Relaxed structures: Ga3AlPSb3

In Ga3AlPSb3, every Sb atom was replaced by As or Bi. Each began in the structure of Ga3AlPSb3, and the atoms and the lattice relaxed within its symmetry.

Ga3AlPAs3 (Cm), relaxed in PBE (VASP):
{"group": "Cm", "cell": {"a": 13.328, "b": 4.019, "c": 6.96, "beta": 100.01}, "sites": [["Al", "2a", 0.0016, 0.5, 0.4929], ["As", "2a", 0.0622, 0, 0.687], ["As", "2a", 0.3124, 0, 0.4344], ["As", "2a", 0.3133, 0.5, 0.9407], ["Ga", "2a", 0.0026, 0, 0.0084], ["Ga", "2a", 0.2445, 0.5, 0.2489], ["Ga", "2a", 0.2513, 0, 0.7498], ["P", "2a", 0.0621, 0.5, 0.1879]]}

Ga3AlPBi3 (Cm), held on the lattice of Ga3AlPSb3, relaxed in PBE (VASP):
{"group": "Cm", "cell": {"a": 14.142, "b": 4.279, "c": 7.39, "beta": 100.05}, "sites": [["Al", "2a", 0.4924, 0, 0.5292], ["Bi", "2a", 0.1855, 0, 0.0474], ["Bi", "2a", 0.1874, 0.5, 0.5756], ["Bi", "2a", 0.4376, 0.5, 0.3104], ["Ga", "2a", 0.2436, 0.5, 0.2513], ["Ga", "2a", 0.2719, 0, 0.7511], ["Ga", "2a", 0.4917, 0.5, 0.9686], ["P", "2a", 0.44, 0, 0.8164]]}
